Crystal record: CoNi5O8 (F-43m)

CoNi5O8 was modelled from CoNi5S8 (F-43m) by replacing S by O.

How was it computed?
The geometry is from r2SCAN (VASP, 520 eV cutoff) under symmetry constraints.

Computing times, on virtual CPUs of a shared Intel Xeon server
Method | k-points | One run
r2SCAN (VASP) | 7×7×7 | 5.2 min on 16 CPUs
mBEEF (VASP) | 7×7×7 | 13 min on 6 CPUs
One run is the wall time to compute the 14-atom cell from scratch, at fixed geometry with those k-points, plus any analysis of its bands, orbitals and charges, which differs between methods.

r2SCAN tends to overstate a metal's moments. r2SCAN often misses the gap of magnetic compounds like this one. The density of states is a broadened average over interpolated bands, and can be 20% or more from the value at the Fermi level itself. The spins were started parallel, and another order may lie lower.

Where are the atoms?
The crystal is cubic, F-43m (No. 216), with a = 8.152 Å. Its sites are O 16e (0.116, 0.116, 0.616), 16e (0.133, 0.133, 0.133); Co 4d (1/4, 1/4, 3/4); Ni 4a (0, 0, 0), 16e (0.124, 0.124, 0.376).

What does the calculation predict?
Formation energy (eV/atom): r2SCAN gives −1.100
Spin moment per atom (μB): r2SCAN gives 0.78
Volume per atom (Å³): r2SCAN gives 9.68
Density of states within 0.4 eV of E_F (states/eV per atom): r2SCAN gives 0.79

It has no band gap in r2SCAN, and the states at the Fermi level are mainly Ni d and O p. The hybrid HSE06 in the program VASP has no result, as it failed a test of convergence. PBEsol+DMFT in the program w2dynamics has no result, as it moved more charge than its fixed density allows.